Relaxed structures: Na4Ag2SbBi

In Na4Ag2SbBi, a fraction x of the Na atoms was replaced by K. Every composition used one cell of 8 atoms with 4 of these sites, and the atoms and the lattice relaxed.

Na4Ag2SbBi (Amm2), relaxed in BEEF-vdW (VASP):
{"group": "Amm2", "cell": {"a": 5.911, "b": 9.396, "c": 8.035}, "sites": [["Ag", "4c", 0.2503, 0, 0.6638], ["Bi", "2a", 0, 0, 0.359], ["Na", "4d", 0, 0.1785, 0.0001], ["Na", "4e", 0.5, 0.1813, 0.3118], ["Sb", "2b", 0.5, 0, 0.9564]]}

Na4Ag2SbBi (Amm2), relaxed in HSE06 (VASP):
{"group": "Amm2", "cell": {"a": 5.818, "b": 9.358, "c": 7.984}, "sites": [["Ag", "4c", 0.2501, 0, 0.6638], ["Bi", "2a", 0, 0, 0.3651], ["Na", "4d", 0, 0.1767, 0.0042], ["Na", "4e", 0.5, 0.1794, 0.3072], ["Sb", "2b", 0.5, 0, 0.9511]]}

Na4Ag2SbBi (Amm2), relaxed in LDA (SIESTA):
{"group": "Amm2", "cell": {"a": 5.634, "b": 9.044, "c": 7.693}, "sites": [["Ag", "4c", 0.25, 0, 0.6638], ["Bi", "2a", 0, 0, 0.3537], ["Na", "4d", 0, 0.1793, 0.9974], ["Na", "4e", 0.5, 0.182, 0.3142], ["Sb", "2b", 0.5, 0, 0.9623]]}

KNa3Ag2SbBi (Pm), relaxed in r2SCAN (GPAW):
{"group": "Pm", "cell": {"a": 6.091, "b": 5.861, "c": 6.609, "beta": 100.42}, "sites": [["Ag", "2c", 0.6612, 0.2512, 0.6621], ["Bi", "1a", 0.3824, 0, 0.3614], ["K", "1a", 0.2021, 0, 0.8316], ["Na", "1a", 0.8332, 0, 0.1701], ["Na", "1b", 0.1135, 0.5, 0.4797], ["Na", "1b", 0.4835, 0.5, 0.148], ["Sb", "1b", 0.9296, 0.5, 0.9517]]}

KNa3Ag2SbBi (Pm), relaxed in HSE06 (VASP):
{"group": "Pm", "cell": {"a": 6.142, "b": 5.907, "c": 6.614, "beta": 100.59}, "sites": [["Ag", "2c", 0.661, 0.2516, 0.6622], ["Bi", "1a", 0.3828, 0, 0.363], ["K", "1a", 0.2001, 0, 0.8329], ["Na", "1a", 0.832, 0, 0.1723], ["Na", "1b", 0.1157, 0.5, 0.4761], ["Na", "1b", 0.4851, 0.5, 0.147], ["Sb", "1b", 0.929, 0.5, 0.951]]}

K2Na2Ag2SbBi (Pm), relaxed in BEEF-vdW (VASP):
{"group": "Pm", "cell": {"a": 6.543, "b": 6.275, "c": 6.566, "beta": 101.64}, "sites": [["Ag", "2c", 0.3291, 0.2516, 0.3431], ["Bi", "1a", 0.629, 0, 0.6156], ["K", "1a", 0.1786, 0, 0.8271], ["K", "1b", 0.8657, 0.5, 0.5078], ["Na", "1a", 0.8197, 0, 0.1683], ["Na", "1b", 0.5153, 0.5, 0.8736], ["Sb", "1b", 0.0667, 0.5, 0.0545]]}

K2Na2Ag2SbBi (Pm), relaxed in r2SCAN (GPAW):
{"group": "Pm", "cell": {"a": 6.451, "b": 6.057, "c": 6.507, "beta": 101.43}, "sites": [["Ag", "2c", 0.3285, 0.2505, 0.3422], ["Bi", "1a", 0.6239, 0, 0.6145], ["K", "1a", 0.1711, 0, 0.823], ["K", "1b", 0.8696, 0.5, 0.5138], ["Na", "1a", 0.824, 0, 0.1683], ["Na", "1b", 0.5213, 0.5, 0.8709], ["Sb", "1b", 0.0663, 0.5, 0.0585]]}

K2Na2Ag2SbBi (Pm), relaxed in HSE06 (VASP):
{"group": "Pm", "cell": {"a": 6.481, "b": 6.113, "c": 6.547, "beta": 101.44}, "sites": [["Ag", "2c", 0.33, 0.2506, 0.3403], ["Bi", "1a", 0.6222, 0, 0.6125], ["K", "1a", 0.1696, 0, 0.8222], ["K", "1b", 0.8702, 0.5, 0.5154], ["Na", "1a", 0.8207, 0, 0.168], ["Na", "1b", 0.5228, 0.5, 0.8746], ["Sb", "1b", 0.0678, 0.5, 0.0599]]}

K2Na2Ag2SbBi (Pm), relaxed in LDA (SIESTA):
{"group": "Pm", "cell": {"a": 6.263, "b": 5.841, "c": 6.293, "beta": 101.64}, "sites": [["Ag", "2c", 0.3284, 0.2504, 0.343], ["Bi", "1a", 0.634, 0, 0.6255], ["K", "1a", 0.1782, 0, 0.8248], ["K", "1b", 0.8667, 0.5, 0.5067], ["Na", "1a", 0.8282, 0, 0.1746], ["Na", "1b", 0.5133, 0.5, 0.8668], ["Sb", "1b", 0.0562, 0.5, 0.0488]]}

K3NaAg2SbBi (Pm), relaxed in r2SCAN (GPAW):
{"group": "Pm", "cell": {"a": 6.425, "b": 6.117, "c": 6.867, "beta": 102.17}, "sites": [["Ag", "2c", 0.6594, 0.2535, 0.6724], ["Bi", "1a", 0.4077, 0, 0.3784], ["K", "1a", 0.194, 0, 0.8306], ["K", "1b", 0.1054, 0.5, 0.4765], ["K", "1b", 0.4789, 0.5, 0.1423], ["Na", "1a", 0.8342, 0, 0.152], ["Sb", "1b", 0.9276, 0.5, 0.9421]]}

K3NaAg2SbBi (Pm), relaxed in HSE06 (VASP):
{"group": "Pm", "cell": {"a": 6.511, "b": 6.182, "c": 6.861, "beta": 102.13}, "sites": [["Ag", "2c", 0.6621, 0.2527, 0.6717], ["Bi", "1a", 0.4089, 0, 0.3809], ["K", "1a", 0.1912, 0, 0.8334], ["K", "1b", 0.1075, 0.5, 0.4738], ["K", "1b", 0.4787, 0.5, 0.1391], ["Na", "1a", 0.8295, 0, 0.1561], ["Sb", "1b", 0.9266, 0.5, 0.9401]]}

K4Ag2SbBi (Amm2), relaxed in PBEsol (VASP):
{"group": "Amm2", "cell": {"a": 6.237, "b": 10.52, "c": 8.27}, "sites": [["Ag", "4c", 0.2524, 0, 0.6633], ["Bi", "2a", 0, 0, 0.3896], ["K", "4d", 0, 0.1712, 0.0043], ["K", "4e", 0.5, 0.1747, 0.3068], ["Sb", "2b", 0.5, 0, 0.9282]]}

K4Ag2SbBi (Amm2), relaxed in BEEF-vdW (VASP):
{"group": "Amm2", "cell": {"a": 6.532, "b": 10.766, "c": 8.508}, "sites": [["Ag", "4c", 0.2541, 0, 0.6636], ["Bi", "2a", 0, 0, 0.3905], ["K", "4d", 0, 0.1717, 0.0029], ["K", "4e", 0.5, 0.1759, 0.3071], ["Sb", "2b", 0.5, 0, 0.9288]]}

K4Ag2SbBi (Amm2), relaxed in r2SCAN (GPAW):
{"group": "Amm2", "cell": {"a": 6.303, "b": 10.551, "c": 8.385}, "sites": [["Ag", "4c", 0.2532, 0, 0.6632], ["Bi", "2a", 0, 0, 0.3916], ["K", "4d", 0, 0.1702, 0.0058], ["K", "4e", 0.5, 0.1741, 0.305], ["Sb", "2b", 0.5, 0, 0.927]]}

K4Ag2SbBi (Amm2), relaxed in HSE06 (VASP):
{"group": "Amm2", "cell": {"a": 6.371, "b": 10.642, "c": 8.44}, "sites": [["Ag", "4c", 0.2525, 0, 0.6633], ["Bi", "2a", 0, 0, 0.3933], ["K", "4d", 0, 0.1706, 0.0073], ["K", "4e", 0.5, 0.174, 0.3037], ["Sb", "2b", 0.5, 0, 0.9247]]}

K4Ag2SbBi (Amm2), relaxed in LDA (SIESTA):
{"group": "Amm2", "cell": {"a": 6.007, "b": 10.202, "c": 8.149}, "sites": [["Ag", "4c", 0.2509, 0, 0.6637], ["Bi", "2a", 0, 0, 0.381], ["K", "4d", 0, 0.1732, 0.0046], ["K", "4e", 0.5, 0.177, 0.3064], ["Sb", "2b", 0.5, 0, 0.9364]]}
